Relaxed structures: MoRh

Biaxial strain was applied to MoRh in the (001) plane. Positive strain is tensile. The atoms and the rest of the lattice relaxed, so that the only stress is the imposed one.

MoRh (P4/mmm), relaxed in r2SCAN (our DFT code):
{"group": "P4/mmm", "cell": {"a": 2.728, "c": 3.893}, "sites": [["Mo", "1a", 0, 0, 0], ["Rh", "1d", 0.5, 0.5, 0.5]]}

MoRh (P4/mmm), relaxed in OFR2 (VASP):
{"group": "P4/mmm", "cell": {"a": 2.718, "c": 3.879}, "sites": [["Mo", "1a", 0, 0, 0], ["Rh", "1d", 0.5, 0.5, 0.5]]}

MoRh (P4/mmm), -0.8% biaxial strain in the (001) plane, relaxed in r2SCAN (our DFT code):
{"group": "P4/mmm", "cell": {"a": 2.706, "c": 3.92}, "sites": [["Mo", "1a", 0, 0, 0], ["Rh", "1d", 0.5, 0.5, 0.5]]}

MoRh (P4/mmm), -0.8% biaxial strain in the (001) plane, relaxed in PBEsol (our DFT code):
{"group": "P4/mmm", "cell": {"a": 2.692, "c": 3.898}, "sites": [["Mo", "1a", 0, 0, 0], ["Rh", "1d", 0.5, 0.5, 0.5]]}

MoRh (P4/mmm), -0.8% biaxial strain in the (001) plane, relaxed in OFR2 (VASP):
{"group": "P4/mmm", "cell": {"a": 2.697, "c": 3.906}, "sites": [["Mo", "1a", 0, 0, 0], ["Rh", "1d", 0.5, 0.5, 0.5]]}

MoRh (P4/mmm), -1.6% biaxial strain in the (001) plane, relaxed in r2SCAN (our DFT code):
{"group": "P4/mmm", "cell": {"a": 2.684, "c": 3.948}, "sites": [["Mo", "1a", 0, 0, 0], ["Rh", "1d", 0.5, 0.5, 0.5]]}

MoRh (P4/mmm), -1.6% biaxial strain in the (001) plane, relaxed in PBEsol (our DFT code):
{"group": "P4/mmm", "cell": {"a": 2.67, "c": 3.926}, "sites": [["Mo", "1a", 0, 0, 0], ["Rh", "1d", 0.5, 0.5, 0.5]]}

MoRh (P4/mmm), -1.6% biaxial strain in the (001) plane, relaxed in OFR2 (VASP):
{"group": "P4/mmm", "cell": {"a": 2.675, "c": 3.934}, "sites": [["Mo", "1a", 0, 0, 0], ["Rh", "1d", 0.5, 0.5, 0.5]]}

MoRh (P4/mmm), -2.4% biaxial strain in the (001) plane, relaxed in r2SCAN (our DFT code):
{"group": "P4/mmm", "cell": {"a": 2.662, "c": 3.975}, "sites": [["Mo", "1a", 0, 0, 0], ["Rh", "1d", 0.5, 0.5, 0.5]]}

MoRh (P4/mmm), -2.4% biaxial strain in the (001) plane, relaxed in PBEsol (our DFT code):
{"group": "P4/mmm", "cell": {"a": 2.649, "c": 3.953}, "sites": [["Mo", "1a", 0, 0, 0], ["Rh", "1d", 0.5, 0.5, 0.5]]}

MoRh (P4/mmm), -2.4% biaxial strain in the (001) plane, relaxed in OFR2 (VASP):
{"group": "P4/mmm", "cell": {"a": 2.653, "c": 3.963}, "sites": [["Mo", "1a", 0, 0, 0], ["Rh", "1d", 0.5, 0.5, 0.5]]}

MoRh (P4/mmm), -2.4% biaxial strain in the (001) plane, other dimensions held, relaxed in r2SCAN (our DFT code):
{"group": "P4/mmm", "cell": {"a": 2.662, "c": 3.893}, "sites": [["Mo", "1a", 0, 0, 0], ["Rh", "1d", 0.5, 0.5, 0.5]]}

MoRh (P4/mmm), -2.4% biaxial strain in the (001) plane, other dimensions held, relaxed in PBEsol (our DFT code):
{"group": "P4/mmm", "cell": {"a": 2.649, "c": 3.871}, "sites": [["Mo", "1a", 0, 0, 0], ["Rh", "1d", 0.5, 0.5, 0.5]]}

MoRh (P4/mmm), -2.4% biaxial strain in the (001) plane, other dimensions held, relaxed in OFR2 (VASP):
{"group": "P4/mmm", "cell": {"a": 2.653, "c": 3.879}, "sites": [["Mo", "1a", 0, 0, 0], ["Rh", "1d", 0.5, 0.5, 0.5]]}
